Relaxed structures: Sc5Si3

The amount of Ti in Sc5Si3 was varied, by putting it in place of one Sc atom (8-fold site) in cells of 32 and 16 atoms. In each cell the atoms and the lattice relaxed.

Ti substituting for Sc (8-fold site) in Sc5Si3 (P63/mcm), 5% Ti, relaxed in r2SCAN (VASP):
{"group": "P312", "cell": {"a": 7.874, "c": 11.589}, "sites": [["Sc", "1d", "1/3", "2/3", 0.5], ["Sc", "1e", "2/3", "1/3", 0], ["Sc", "1f", "2/3", "1/3", 0.5], ["Sc", "2h", "1/3", "2/3", 0.2469], ["Sc", "2i", "2/3", "1/3", 0.2473], ["Sc", "6l", 0.0006, 0.2418, 0.3743], ["Sc", "6l", 0.0009, 0.2434, 0.8767], ["Si", "6l", 0.0049, 0.3985, 0.1181], ["Si", "6l", 0.3949, 0.0003, 0.6262], ["Ti", "1c", "1/3", "2/3", 0]]}

Ti substituting for Sc (8-fold site) in Sc5Si3 (P63/mcm), 5% Ti, relaxed in PBEsol (VASP):
{"group": "P312", "cell": {"a": 7.81, "c": 11.422}, "sites": [["Sc", "1d", "1/3", "2/3", 0.5], ["Sc", "1e", "2/3", "1/3", 0], ["Sc", "1f", "2/3", "1/3", 0.5], ["Sc", "2h", "1/3", "2/3", 0.2472], ["Sc", "2i", "2/3", "1/3", 0.2474], ["Sc", "6l", 0.0005, 0.2426, 0.8763], ["Sc", "6l", 0.0005, 0.2417, 0.3744], ["Si", "6l", 0.0053, 0.4001, 0.118], ["Si", "6l", 0.3959, 0.0003, 0.6261], ["Ti", "1c", "1/3", "2/3", 0]]}

Ti substituting for Sc (8-fold site) in Sc5Si3 (P63/mcm), 10% Ti, relaxed in r2SCAN (VASP):
{"group": "P312", "cell": {"a": 7.851, "c": 5.75}, "sites": [["Sc", "1a", 0, 0, 0], ["Sc", "1e", "2/3", "1/3", 0], ["Sc", "1f", "2/3", "1/3", 0.5], ["Sc", "6l", 0.0914, 0.4232, 0.7479], ["Si", "6l", 0.3287, 0.0607, 0.2613], ["Ti", "1b", 0, 0, 0.5]]}

Ti substituting for Sc (8-fold site) in Sc5Si3 (P63/mcm), 10% Ti, relaxed in PBEsol (VASP):
{"group": "P312", "cell": {"a": 7.787, "c": 5.669}, "sites": [["Sc", "1c", "1/3", "2/3", 0], ["Sc", "1d", "1/3", "2/3", 0.5], ["Sc", "1e", "2/3", "1/3", 0], ["Sc", "6l", 0.2426, 0.001, 0.7485], ["Si", "6l", 0.4002, 0.0051, 0.2619], ["Ti", "1f", "2/3", "1/3", 0.5]]}
